Relaxed structures: BaIrNiSi2

Films of BaIrNiSi2 with (100) faces were cut to different thicknesses. Each has the bulk's composition, and bare surfaces. The in-plane lattice was held at the bulk's, and all atoms relaxed.

BaIrNiSi2 (I-4m2), relaxed in PBEsol:
{"group": "I-4m2", "cell": {"a": 3.957, "c": 12.322}, "sites": [["Ba", "2a", 0, 0, 0], ["Ir", "2c", 0, 0.5, 0.25], ["Ni", "2d", 0, 0.5, 0.75], ["Si", "4e", 0, 0, 0.3494]]}

BaIrNiSi2 (I-4m2), relaxed in r2SCAN+rVV10:
{"group": "I-4m2", "cell": {"a": 3.95, "c": 12.705}, "sites": [["Ba", "2a", 0, 0, 0], ["Ir", "2c", 0, 0.5, 0.25], ["Ni", "2d", 0, 0.5, 0.75], ["Si", "4e", 0, 0, 0.3465]]}

The (100) surface of BaIrNiSi2 (I-4m2), 4.0 Å film, relaxed in r2SCAN:
10
Lattice="3.9674 0 0 0 12.7971 0 0 0 14.9883" pbc="T T F"
Si 1.984 9.519 5.65
Si 1.984 3.109 6.2
Ni 0 9.174 6.501
Ir 0 3.722 7.111
Ba 1.984 6.468 7.383
Ba 0 0.07 7.606
Ir 1.984 10.121 7.877
Ni 1.984 2.775 8.487
Si 0 9.508 8.788
Si 0 3.12 9.338

The (100) surface of BaIrNiSi2 (I-4m2), 4.0 Å film, relaxed in PBEsol:
10
Lattice="3.957 0 0 0 12.3208 0 0 0 14.9883" pbc="T T F"
Si 1.978 9.231 5.604
Si 1.978 2.913 6.216
Ni 0 8.859 6.46
Ir 0 3.563 7.125
Ba 1.978 6.236 7.41
Ba 0 0.075 7.578
Ir 1.978 9.724 7.864
Ni 1.978 2.698 8.529
Si 0 9.073 8.773
Si 0 3.071 9.384

The (100) surface of BaIrNiSi2 (I-4m2), 4.0 Å film, relaxed in r2SCAN+rVV10:
10
Lattice="3.9494 0 0 0 12.7131 0 0 0 14.9883" pbc="T T F"
Si 1.975 9.482 5.643
Si 1.975 3.06 6.193
Ni 0 9.117 6.5
Ir 0 3.693 7.109
Ba 1.975 6.43 7.408
Ba 0 0.074 7.58
Ir 1.975 10.05 7.88
Ni 1.975 2.761 8.488
Si 0 9.416 8.795
Si 0 3.126 9.345

The (100) surface of BaIrNiSi2 (I-4m2), 6.0 Å film, relaxed in r2SCAN:
15
Lattice="3.9674 0 0 0 12.7971 0 0 0 16.9767" pbc="T T F"
Ba 1.984 6.232 5.96
Si 1.984 2.591 6.511
Si 1.984 10.098 6.462
Ir 0 3.611 6.872
Ni 0 9.345 6.899
Ni 1.984 4.045 8.488
Si 0 5.265 8.488
Si 0 7.692 8.488
Ir 1.984 8.92 8.488
Ba 0 12.702 8.488
Ir 0 3.611 10.104
Ni 0 9.345 10.078
Si 1.984 2.591 10.465
Si 1.984 10.098 10.514
Ba 1.984 6.232 11.017

The (100) surface of BaIrNiSi2 (I-4m2), 6.0 Å film, relaxed in PBEsol:
15
Lattice="3.957 0 0 0 12.3208 0 0 0 16.9767" pbc="T T F"
Ba 1.978 5.987 6.011
Si 1.978 2.381 6.487
Si 1.978 9.882 6.472
Ir 0 3.391 6.858
Ni 0 9.04 6.86
Ni 1.978 3.798 8.488
Si 0 5.03 8.488
Si 0 7.439 8.488
Ir 1.978 8.68 8.488
Ba 0 12.259 8.488
Ir 0 3.391 10.118
Ni 0 9.04 10.117
Si 1.978 2.381 10.49
Si 1.978 9.882 10.504
Ba 1.978 5.987 10.966

The (100) surface of BaIrNiSi2 (I-4m2), 6.0 Å film, relaxed in r2SCAN+rVV10:
15
Lattice="3.9494 0 0 0 12.7131 0 0 0 16.9767" pbc="T T F"
Ba 1.975 6.189 5.957
Si 1.975 2.54 6.524
Si 1.975 10.077 6.459
Ir 0 3.58 6.871
Ni 0 9.26 6.866
Ni 1.975 4.018 8.488
Si 0 5.232 8.488
Si 0 7.651 8.488
Ir 1.975 8.893 8.488
Ba 0 12.621 8.488
Ir 0 3.58 10.105
Ni 0 9.26 10.111
Si 1.975 2.54 10.453
Si 1.975 10.077 10.518
Ba 1.975 6.189 11.02

The (100) surface of BaIrNiSi2 (I-4m2), 8.0 Å film, relaxed in r2SCAN:
20
Lattice="3.9674 0 0 0 12.7971 0 0 0 18.965" pbc="T T F"
Ba 1.984 6.254 6.47
Si 1.984 9.626 6.525
Si 1.984 2.609 6.881
Ir 0 3.716 7.219
Ni 0 8.93 7.173
Ba 0 12.675 7.446
Ir 1.984 9.296 8.841
Ni 1.984 4.041 8.884
Si 0 5.103 9.103
Si 0 8.134 9.374
Si 1.984 1.735 9.591
Si 1.984 11.501 9.862
Ir 0 2.897 10.124
Ni 0 10.439 10.081
Ba 1.984 6.276 11.519
Ir 1.984 10.114 11.746
Ni 1.984 2.532 11.792
Si 0 9.008 12.084
Si 0 3.227 12.44
Ba 0 12.653 12.495

The (100) surface of BaIrNiSi2 (I-4m2), 8.0 Å film, relaxed in PBEsol:
20
Lattice="3.957 0 0 0 12.3208 0 0 0 18.965" pbc="T T F"
Ba 1.978 6.048 6.494
Si 1.978 9.36 6.615
Si 1.978 2.494 6.911
Ni 0 8.604 7.245
Ir 0 3.604 7.255
Ba 0 12.16 7.386
Ni 1.978 3.919 8.917
Ir 1.978 8.886 8.915
Si 0 5.011 9.139
Si 0 7.68 9.393
Si 1.978 1.519 9.571
Si 1.978 11.171 9.826
Ni 0 10.08 10.048
Ir 0 2.725 10.05
Ba 1.978 5.999 11.579
Ni 1.978 2.444 11.72
Ir 1.978 9.764 11.71
Si 0 8.655 12.054
Si 0 3.199 12.35
Ba 0 12.208 12.471

The (100) surface of BaIrNiSi2 (I-4m2), 8.0 Å film, relaxed in r2SCAN+rVV10:
20
Lattice="3.9494 0 0 0 12.7131 0 0 0 18.965" pbc="T T F"
Ba 1.975 6.234 6.481
Si 1.975 9.598 6.545
Si 1.975 2.582 6.898
Ir 0 3.701 7.233
Ni 0 8.868 7.193
Ba 0 12.564 7.412
Ni 1.975 4.022 8.894
Ir 1.975 9.221 8.862
Si 0 5.098 9.115
Si 0 8.034 9.377
Si 1.975 1.678 9.588
Si 1.975 11.455 9.85
Ir 0 2.864 10.103
Ni 0 10.379 10.071
Ba 1.975 6.207 11.553
Ir 1.975 10.058 11.731
Ni 1.975 2.512 11.772
Si 0 8.938 12.067
Si 0 3.241 12.42
Ba 0 12.59 12.484
